Relaxed structures: Ca3LaAl8

One point defect at a time was put into Ca3LaAl8: Al vacancy (site 2 of 4); Al vacancy (site 4 of 4); Ca vacancy (next to 12 Al, 1 Ca and 3 La). The perfect cell has 48 atoms. Its lattice was held, and the atoms relaxed.

Ca3LaAl8 (R3m), relaxed in PBEsol:
{"group": "R3m", "cell": {"a": 5.645, "c": 27.571}, "sites": [["Al", "3a", 0, 0, 0.3122], ["Al", "3a", 0, 0, 0.8121], ["Al", "9b", 0.0005, 0.5002, 0.5619], ["Al", "9b", 0.1673, 0.3346, 0.3959], ["Ca", "3a", 0, 0, 0.0003], ["Ca", "3a", 0, 0, 0.1247], ["Ca", "3a", 0, 0, 0.4992], ["La", "3a", 0, 0, 0.6249]]}

Ca3LaAl8 (R3m), relaxed in r2SCAN+SOC:
{"group": "R3m", "cell": {"a": 5.68, "c": 27.746}, "sites": [["Al", "3a", 0, 0, 0.3123], ["Al", "3a", 0, 0, 0.8121], ["Al", "9b", 0.0005, 0.5002, 0.5618], ["Al", "9b", 0.1672, 0.3345, 0.396], ["Ca", "3a", 0, 0, 0.0003], ["Ca", "3a", 0, 0, 0.1247], ["Ca", "3a", 0, 0, 0.4991], ["La", "3a", 0, 0, 0.6249]]}

A neutral Al vacancy (site 2 of 4) in Ca3LaAl8 (R3m), 48-atom cell, relaxed in r2SCAN:
{"group": "R3m", "cell": {"a": 11.36, "c": 27.745}, "sites": [["Al", "3a", 0, 0, 0.6878], ["Al", "9b", 0.0004, 0.5002, 0.1879], ["Al", "9b", 0.0822, 0.1644, 0.1021], ["Al", "9b", 0.0834, 0.1668, 0.604], ["Al", "9b", 0.1639, 0.0819, 0.2724], ["Al", "9b", 0.1667, 0.0834, 0.7716], ["Al", "9b", 0.1669, 0.3337, 0.021], ["Al", "18c", 0.083, 0.4158, 0.6038], ["Al", "18c", 0.0831, 0.4164, 0.1053], ["Ca", "3a", 0, 0, 0.5014], ["Ca", "3a", 0, 0, 0.8752], ["Ca", "3a", 0, 0, 0.9972], ["Ca", "9b", 0.0001, 0.5001, 0.8754], ["Ca", "9b", 0.0008, 0.5004, 0.9995], ["Ca", "9b", 0.0018, 0.5009, 0.5005], ["La", "3a", 0, 0, 0.378], ["La", "9b", 0.1668, 0.3335, 0.7092]]}

A neutral Al vacancy (site 2 of 4) in Ca3LaAl8 (R3m), 48-atom cell, relaxed in PBEsol:
{"group": "R3m", "cell": {"a": 11.291, "c": 27.571}, "sites": [["Al", "3a", 0, 0, 0.6878], ["Al", "9b", 0.0004, 0.5002, 0.1879], ["Al", "9b", 0.0821, 0.1642, 0.1026], ["Al", "9b", 0.0835, 0.1669, 0.6042], ["Al", "9b", 0.1638, 0.0819, 0.272], ["Al", "9b", 0.1668, 0.0834, 0.7714], ["Al", "9b", 0.1669, 0.3338, 0.0211], ["Al", "18c", 0, 0.2502, 0.4385], ["Al", "18c", 0.0829, 0.4158, 0.604], ["Ca", "3a", 0, 0, 0.5013], ["Ca", "3a", 0, 0, 0.8752], ["Ca", "3a", 0, 0, 0.9974], ["Ca", "9b", 0.0002, 0.5001, 0.8753], ["Ca", "9b", 0.0008, 0.5004, 0.9995], ["Ca", "9b", 0.0018, 0.5009, 0.5005], ["La", "3a", 0, 0, 0.3775], ["La", "9b", 0.1669, 0.3339, 0.7092]]}

A neutral Al vacancy (site 2 of 4) in Ca3LaAl8 (R3m), 48-atom cell, relaxed in r2SCAN+SOC:
{"group": "R3m", "cell": {"a": 11.36, "c": 27.746}, "sites": [["Al", "3a", 0, 0, 0.6878], ["Al", "9b", 0.0004, 0.5002, 0.1879], ["Al", "9b", 0.0822, 0.1644, 0.1021], ["Al", "9b", 0.0834, 0.1668, 0.604], ["Al", "9b", 0.1639, 0.082, 0.2724], ["Al", "9b", 0.1668, 0.0834, 0.7716], ["Al", "9b", 0.1669, 0.3337, 0.021], ["Al", "18c", 0, 0.2503, 0.4387], ["Al", "18c", 0.083, 0.4158, 0.6038], ["Ca", "3a", 0, 0, 0.5014], ["Ca", "3a", 0, 0, 0.8752], ["Ca", "3a", 0, 0, 0.9972], ["Ca", "9b", 0.0001, 0.5, 0.8754], ["Ca", "9b", 0.0008, 0.5004, 0.9995], ["Ca", "9b", 0.0018, 0.5009, 0.5005], ["La", "3a", 0, 0, 0.378], ["La", "9b", 0.1668, 0.3335, 0.7092]]}

A neutral Al vacancy (site 4 of 4) in Ca3LaAl8 (R3m), 48-atom cell, relaxed in r2SCAN:
47
Lattice="-5.6802 -3.2794 9.2482 5.6802 -3.2794 9.2482 0 6.5589 9.2482" pbc="T T T"
Ca -2.835 -1.642 4.649
Ca 0.004 3.276 4.649
Al -0.058 0.034 5.205
Al -1.451 -0.783 7.478
Al -0.048 1.648 7.478
Al -2.829 -1.639 9.831
Al 0.005 3.27 9.831
Al 2.9 -1.674 9.852
La 0.001 -0.001 10.379
Al -4.252 -2.463 12.164
Al -1.414 -2.455 12.156
Al 1.413 -2.455 12.16
Al 4.258 -2.458 12.165
Al -2.824 0.002 12.157
Al 2.832 0.004 12.16
Al -1.414 2.445 12.157
Al 1.419 2.452 12.156
Al 0.007 4.914 12.164
Ca -0.007 0.004 13.888
Al -0.013 -3.27 14.46
Al -2.838 1.639 14.455
Al 2.825 1.646 14.46
Ca -2.848 -1.64 15.041
Ca 2.794 -1.613 15.02
Ca -0.004 3.286 15.041
Al -1.376 -4.141 16.783
Al 1.418 -4.093 16.757
Al -0.01 -1.643 16.754
Al -4.247 0.818 16.759
Al -1.425 0.823 16.756
Al 1.418 0.831 16.754
Al 4.253 0.819 16.757
Al -2.832 3.269 16.759
Al 2.898 3.262 16.783
Ca -2.827 -1.63 18.5
Ca 2.838 -1.639 18.485
Ca -5.63 3.251 18.506
Ca -0.002 3.264 18.5
Al -0.003 0.002 19.083
La -0.013 -3.274 19.653
La -2.844 1.642 19.657
La 2.828 1.648 19.653
Al -1.426 -0.817 21.408
Al 1.422 -0.821 21.41
Al -0.005 1.644 21.408
Ca -2.827 1.632 23.135
Ca -0.006 0.004 24.287

A neutral Al vacancy (site 4 of 4) in Ca3LaAl8 (R3m), 48-atom cell, relaxed in PBEsol:
47
Lattice="-5.6454 -3.2594 9.1902 5.6454 -3.2594 9.1902 0 6.5187 9.1902" pbc="T T T"
Ca -2.816 -1.631 4.621
Ca 0.004 3.255 4.621
Al -0.044 0.025 5.179
Al -1.425 -0.785 7.44
Al -0.033 1.627 7.44
Al 2.87 -1.657 9.78
Al -2.813 -1.628 9.769
Al 0.003 3.25 9.769
La 0 0 10.32
Al -4.228 -2.447 12.083
Al -1.406 -2.44 12.076
Al 1.405 -2.439 12.079
Al 4.233 -2.444 12.085
Al -2.81 0.002 12.077
Al 2.815 0.003 12.079
Al -1.407 2.433 12.077
Al 1.41 2.438 12.076
Al 0.005 4.885 12.083
Ca -0.007 0.004 13.801
Al -0.012 -3.25 14.37
Al -2.821 1.629 14.364
Al 2.809 1.636 14.37
Ca -2.83 -1.631 14.946
Ca 2.784 -1.607 14.927
Ca -0.002 3.267 14.946
Al -1.382 -4.109 16.678
Al 1.409 -4.067 16.656
Al -0.008 -1.634 16.653
Al -4.222 0.813 16.658
Al -1.416 0.818 16.655
Al 1.411 0.824 16.653
Al 4.227 0.814 16.656
Al -2.815 3.25 16.658
Al 2.867 3.251 16.678
Ca -2.811 -1.623 18.384
Ca 2.823 -1.63 18.37
Ca -5.601 3.234 18.388
Ca 0 3.246 18.384
Al -0.002 0.001 18.964
La -0.015 -3.255 19.529
La -2.827 1.632 19.533
La 2.811 1.641 19.529
Al -1.417 -0.813 21.27
Al 1.413 -0.816 21.271
Al -0.005 1.634 21.27
Ca -2.81 1.622 22.989
Ca -0.009 0.005 24.135

A neutral Al vacancy (site 4 of 4) in Ca3LaAl8 (R3m), 48-atom cell, relaxed in r2SCAN+SOC:
47
Lattice="-5.6798 -3.2792 9.2486 5.6798 -3.2792 9.2486 0 6.5584 9.2486" pbc="T T T"
Ca -2.835 -1.642 4.65
Ca 0.004 3.276 4.65
Al -0.059 0.034 5.205
Al -1.452 -0.782 7.478
Al -0.049 1.649 7.478
Al -2.83 -1.639 9.832
Al 0.005 3.27 9.832
Al 2.9 -1.674 9.852
La 0 0 10.38
Al -4.252 -2.463 12.165
Al -1.414 -2.455 12.157
Al 1.412 -2.454 12.16
Al 4.258 -2.458 12.165
Al -2.824 0.001 12.157
Al 2.832 0.004 12.16
Al -1.413 2.445 12.157
Al 1.419 2.452 12.157
Al 0.007 4.913 12.165
Ca -0.007 0.004 13.889
Al -0.014 -3.27 14.461
Al -2.838 1.638 14.455
Al 2.825 1.647 14.461
Ca -2.848 -1.64 15.042
Ca 2.794 -1.613 15.021
Ca -0.004 3.286 15.042
Al -1.375 -4.142 16.784
Al 1.418 -4.093 16.758
Al -0.01 -1.643 16.755
Al -4.247 0.817 16.76
Al -1.425 0.822 16.757
Al 1.418 0.831 16.755
Al 4.253 0.819 16.758
Al -2.831 3.269 16.76
Al 2.899 3.262 16.784
Ca -2.827 -1.63 18.5
Ca 2.838 -1.639 18.485
Ca -5.63 3.25 18.507
Ca -0.002 3.263 18.5
Al -0.003 0.002 19.084
La -0.013 -3.273 19.654
La -2.844 1.642 19.658
La 2.828 1.648 19.654
Al -1.426 -0.817 21.409
Al 1.422 -0.821 21.411
Al -0.005 1.643 21.409
Ca -2.826 1.632 23.137
Ca -0.006 0.003 24.287

A neutral Ca vacancy (next to 12 Al, 1 Ca and 3 La) in Ca3LaAl8 (R3m), 48-atom cell, relaxed in r2SCAN:
{"group": "R3m", "cell": {"a": 11.36, "c": 27.745}, "sites": [["Al", "3a", 0, 0, 0.1885], ["Al", "3a", 0, 0, 0.6879], ["Al", "9b", 0.0835, 0.1669, 0.1061], ["Al", "9b", 0.0838, 0.1676, 0.6045], ["Al", "9b", 0.1649, 0.0824, 0.2705], ["Al", "9b", 0.1662, 0.0831, 0.7708], ["Al", "9b", 0.1678, 0.3356, 0.521], ["Al", "9b", 0.1681, 0.3362, 0.021], ["Al", "18c", 0.0006, 0.2513, 0.4381], ["Al", "18c", 0.001, 0.2523, 0.9368], ["Ca", "3a", 0, 0, 0.5013], ["Ca", "3a", 0, 0, 0.8821], ["Ca", "9b", 0.0016, 0.5008, 0.5006], ["Ca", "9b", 0.1672, 0.3345, 0.2085], ["Ca", "9b", 0.1673, 0.3345, 0.3332], ["La", "3a", 0, 0, 0.3758], ["La", "9b", 0.1751, 0.3501, 0.7065]]}

A neutral Ca vacancy (next to 12 Al, 1 Ca and 3 La) in Ca3LaAl8 (R3m), 48-atom cell, relaxed in PBEsol:
{"group": "R3m", "cell": {"a": 11.291, "c": 27.571}, "sites": [["Al", "3a", 0, 0, 0.1884], ["Al", "3a", 0, 0, 0.6879], ["Al", "9b", 0.0835, 0.1669, 0.1059], ["Al", "9b", 0.0838, 0.1676, 0.6047], ["Al", "9b", 0.165, 0.0825, 0.2707], ["Al", "9b", 0.1663, 0.0831, 0.7707], ["Al", "9b", 0.1678, 0.3356, 0.521], ["Al", "9b", 0.168, 0.3359, 0.021], ["Al", "18c", 0.0006, 0.2513, 0.4379], ["Al", "18c", 0.0007, 0.2521, 0.937], ["Ca", "3a", 0, 0, 0.5013], ["Ca", "3a", 0, 0, 0.8821], ["Ca", "9b", 0.0018, 0.5009, 0.5005], ["Ca", "9b", 0.1673, 0.3345, 0.2085], ["Ca", "9b", 0.1673, 0.3346, 0.3333], ["La", "3a", 0, 0, 0.3758], ["La", "9b", 0.175, 0.3499, 0.7066]]}

A neutral Ca vacancy (next to 12 Al, 1 Ca and 3 La) in Ca3LaAl8 (R3m), 48-atom cell, relaxed in r2SCAN+SOC:
{"group": "R3m", "cell": {"a": 11.36, "c": 27.746}, "sites": [["Al", "3a", 0, 0, 0.1885], ["Al", "3a", 0, 0, 0.6879], ["Al", "9b", 0.0835, 0.167, 0.1061], ["Al", "9b", 0.0838, 0.1676, 0.6045], ["Al", "9b", 0.1649, 0.0824, 0.2705], ["Al", "9b", 0.1662, 0.0831, 0.7708], ["Al", "9b", 0.1678, 0.3356, 0.521], ["Al", "9b", 0.1681, 0.3363, 0.021], ["Al", "18c", 0.0006, 0.2514, 0.438], ["Al", "18c", 0.001, 0.2524, 0.9368], ["Ca", "3a", 0, 0, 0.5013], ["Ca", "3a", 0, 0, 0.8821], ["Ca", "9b", 0.0016, 0.5008, 0.5006], ["Ca", "9b", 0.1672, 0.3345, 0.3332], ["Ca", "9b", 0.1673, 0.3345, 0.2085], ["La", "3a", 0, 0, 0.3758], ["La", "9b", 0.1751, 0.3503, 0.7065]]}
